Relaxed structures: Ru2IrNi2Al5

A uniaxial stress strained Ru2IrNi2Al5 along [100]. Positive strain is tensile. The atoms and the rest of the lattice relaxed, so that the only stress is the imposed one.

Ru2IrNi2Al5 (P4mm), relaxed in r2SCAN (our DFT code):
{"group": "P4mm", "cell": {"a": 2.974, "c": 14.391}, "sites": [["Al", "1b", 0.5, 0.5, 0.0959], ["Al", "1b", 0.5, 0.5, 0.2987], ["Al", "1b", 0.5, 0.5, 0.5102], ["Al", "1b", 0.5, 0.5, 0.7005], ["Al", "1b", 0.5, 0.5, 0.8946], ["Ir", "1a", 0, 0, 0.4097], ["Ni", "1a", 0, 0, 0.6073], ["Ni", "1a", 0, 0, 0.7923], ["Ru", "1a", 0, 0, 0.2001], ["Ru", "1a", 0, 0, 0.9907]]}

Ru2IrNi2Al5 (P4mm), relaxed in LDA (SIESTA):
{"group": "P4mm", "cell": {"a": 2.947, "c": 14.272}, "sites": [["Al", "1b", 0.5, 0.5, 0.0955], ["Al", "1b", 0.5, 0.5, 0.2993], ["Al", "1b", 0.5, 0.5, 0.5116], ["Al", "1b", 0.5, 0.5, 0.7007], ["Al", "1b", 0.5, 0.5, 0.8928], ["Ir", "1a", 0, 0, 0.4102], ["Ni", "1a", 0, 0, 0.6076], ["Ni", "1a", 0, 0, 0.792], ["Ru", "1a", 0, 0, 0.1999], ["Ru", "1a", 0, 0, 0.9902]]}

Ru2IrNi2Al5 (P4mm), -3% uniaxial strain along [100], relaxed in r2SCAN (our DFT code):
{"group": "Pmm2", "cell": {"a": 2.884, "b": 3.007, "c": 14.497}, "sites": [["Al", "1d", 0.5, 0.5, 0.0958], ["Al", "1d", 0.5, 0.5, 0.2992], ["Al", "1d", 0.5, 0.5, 0.5107], ["Al", "1d", 0.5, 0.5, 0.7006], ["Al", "1d", 0.5, 0.5, 0.8936], ["Ir", "1a", 0, 0, 0.4095], ["Ni", "1a", 0, 0, 0.6072], ["Ni", "1a", 0, 0, 0.7925], ["Ru", "1a", 0, 0, 0.2], ["Ru", "1a", 0, 0, 0.9909]]}

Ru2IrNi2Al5 (P4mm), -3% uniaxial strain along [100], relaxed in PBEsol (our DFT code):
{"group": "Pmm2", "cell": {"a": 2.879, "b": 3.004, "c": 14.487}, "sites": [["Al", "1d", 0.5, 0.5, 0.0959], ["Al", "1d", 0.5, 0.5, 0.2994], ["Al", "1d", 0.5, 0.5, 0.5109], ["Al", "1d", 0.5, 0.5, 0.7006], ["Al", "1d", 0.5, 0.5, 0.8932], ["Ir", "1a", 0, 0, 0.4094], ["Ni", "1a", 0, 0, 0.6071], ["Ni", "1a", 0, 0, 0.7926], ["Ru", "1a", 0, 0, 0.1999], ["Ru", "1a", 0, 0, 0.991]]}

Ru2IrNi2Al5 (P4mm), -1.5% uniaxial strain along [100], relaxed in r2SCAN (our DFT code):
{"group": "Pmm2", "cell": {"a": 2.929, "b": 2.99, "c": 14.444}, "sites": [["Al", "1d", 0.5, 0.5, 0.0959], ["Al", "1d", 0.5, 0.5, 0.299], ["Al", "1d", 0.5, 0.5, 0.5105], ["Al", "1d", 0.5, 0.5, 0.7005], ["Al", "1d", 0.5, 0.5, 0.8941], ["Ir", "1a", 0, 0, 0.4096], ["Ni", "1a", 0, 0, 0.6073], ["Ni", "1a", 0, 0, 0.7924], ["Ru", "1a", 0, 0, 0.2001], ["Ru", "1a", 0, 0, 0.9907]]}

Ru2IrNi2Al5 (P4mm), -1.5% uniaxial strain along [100], relaxed in PBEsol (our DFT code):
{"group": "Pmm2", "cell": {"a": 2.924, "b": 2.986, "c": 14.43}, "sites": [["Al", "1d", 0.5, 0.5, 0.0959], ["Al", "1d", 0.5, 0.5, 0.2992], ["Al", "1d", 0.5, 0.5, 0.5107], ["Al", "1d", 0.5, 0.5, 0.7005], ["Al", "1d", 0.5, 0.5, 0.8936], ["Ir", "1a", 0, 0, 0.4095], ["Ni", "1a", 0, 0, 0.6072], ["Ni", "1a", 0, 0, 0.7924], ["Ru", "1a", 0, 0, 0.2], ["Ru", "1a", 0, 0, 0.9909]]}

Ru2IrNi2Al5 (P4mm), +1.5% uniaxial strain along [100], relaxed in r2SCAN (our DFT code):
{"group": "Pmm2", "cell": {"a": 2.958, "b": 3.018, "c": 14.336}, "sites": [["Al", "1d", 0.5, 0.5, 0.1052], ["Al", "1d", 0.5, 0.5, 0.2995], ["Al", "1d", 0.5, 0.5, 0.4899], ["Al", "1d", 0.5, 0.5, 0.7014], ["Al", "1d", 0.5, 0.5, 0.9041], ["Ir", "1a", 0, 0, 0.5903], ["Ni", "1a", 0, 0, 0.2078], ["Ni", "1a", 0, 0, 0.3926], ["Ru", "1a", 0, 0, 0.0093], ["Ru", "1a", 0, 0, 0.7999]]}

Ru2IrNi2Al5 (P4mm), +1.5% uniaxial strain along [100], relaxed in PBEsol (our DFT code):
{"group": "Pmm2", "cell": {"a": 2.951, "b": 3.013, "c": 14.323}, "sites": [["Al", "1d", 0.5, 0.5, 0.1058], ["Al", "1d", 0.5, 0.5, 0.2994], ["Al", "1d", 0.5, 0.5, 0.4896], ["Al", "1d", 0.5, 0.5, 0.7011], ["Al", "1d", 0.5, 0.5, 0.9041], ["Ir", "1a", 0, 0, 0.5903], ["Ni", "1a", 0, 0, 0.2077], ["Ni", "1a", 0, 0, 0.3927], ["Ru", "1a", 0, 0, 0.0092], ["Ru", "1a", 0, 0, 0.8]]}

Ru2IrNi2Al5 (P4mm), +3% uniaxial strain along [100], relaxed in r2SCAN (our DFT code):
{"group": "Pmm2", "cell": {"a": 2.943, "b": 3.063, "c": 14.285}, "sites": [["Al", "1d", 0.5, 0.5, 0.105], ["Al", "1d", 0.5, 0.5, 0.2994], ["Al", "1d", 0.5, 0.5, 0.4901], ["Al", "1d", 0.5, 0.5, 0.7016], ["Al", "1d", 0.5, 0.5, 0.9041], ["Ir", "1a", 0, 0, 0.5902], ["Ni", "1a", 0, 0, 0.2078], ["Ni", "1a", 0, 0, 0.3926], ["Ru", "1a", 0, 0, 0.0093], ["Ru", "1a", 0, 0, 0.8]]}

Ru2IrNi2Al5 (P4mm), +3% uniaxial strain along [100], relaxed in PBEsol (our DFT code):
{"group": "Pmm2", "cell": {"a": 2.936, "b": 3.057, "c": 14.269}, "sites": [["Al", "1d", 0.5, 0.5, 0.1055], ["Al", "1d", 0.5, 0.5, 0.2993], ["Al", "1d", 0.5, 0.5, 0.4898], ["Al", "1d", 0.5, 0.5, 0.7013], ["Al", "1d", 0.5, 0.5, 0.9041], ["Ir", "1a", 0, 0, 0.5903], ["Ni", "1a", 0, 0, 0.2077], ["Ni", "1a", 0, 0, 0.3927], ["Ru", "1a", 0, 0, 0.0091], ["Ru", "1a", 0, 0, 0.8001]]}

Ru2IrNi2Al5 (P4mm), +3% uniaxial strain along [100], relaxed in LDA (SIESTA):
{"group": "Pmm2", "cell": {"a": 2.914, "b": 3.036, "c": 14.169}, "sites": [["Al", "1d", 0.5, 0.5, 0.1067], ["Al", "1d", 0.5, 0.5, 0.2992], ["Al", "1d", 0.5, 0.5, 0.4887], ["Al", "1d", 0.5, 0.5, 0.7009], ["Al", "1d", 0.5, 0.5, 0.9044], ["Ir", "1a", 0, 0, 0.5897], ["Ni", "1a", 0, 0, 0.2081], ["Ni", "1a", 0, 0, 0.3924], ["Ru", "1a", 0, 0, 0.0097], ["Ru", "1a", 0, 0, 0.8002]]}

Ru2IrNi2Al5 (P4mm), +3% uniaxial strain along [100], other dimensions held, relaxed in r2SCAN (our DFT code):
{"group": "Pmm2", "cell": {"a": 2.974, "b": 3.063, "c": 14.391}, "sites": [["Al", "1d", 0.5, 0.5, 0.1044], ["Al", "1d", 0.5, 0.5, 0.2995], ["Al", "1d", 0.5, 0.5, 0.4906], ["Al", "1d", 0.5, 0.5, 0.7017], ["Al", "1d", 0.5, 0.5, 0.9039], ["Ir", "1a", 0, 0, 0.5903], ["Ni", "1a", 0, 0, 0.2079], ["Ni", "1a", 0, 0, 0.3927], ["Ru", "1a", 0, 0, 0.0092], ["Ru", "1a", 0, 0, 0.7998]]}

Ru2IrNi2Al5 (P4mm), +3% uniaxial strain along [100], other dimensions held, relaxed in PBEsol (our DFT code):
{"group": "Pmm2", "cell": {"a": 2.968, "b": 3.057, "c": 14.377}, "sites": [["Al", "1d", 0.5, 0.5, 0.105], ["Al", "1d", 0.5, 0.5, 0.2995], ["Al", "1d", 0.5, 0.5, 0.4903], ["Al", "1d", 0.5, 0.5, 0.7014], ["Al", "1d", 0.5, 0.5, 0.9039], ["Ir", "1a", 0, 0, 0.5904], ["Ni", "1a", 0, 0, 0.2078], ["Ni", "1a", 0, 0, 0.3929], ["Ru", "1a", 0, 0, 0.009], ["Ru", "1a", 0, 0, 0.7999]]}
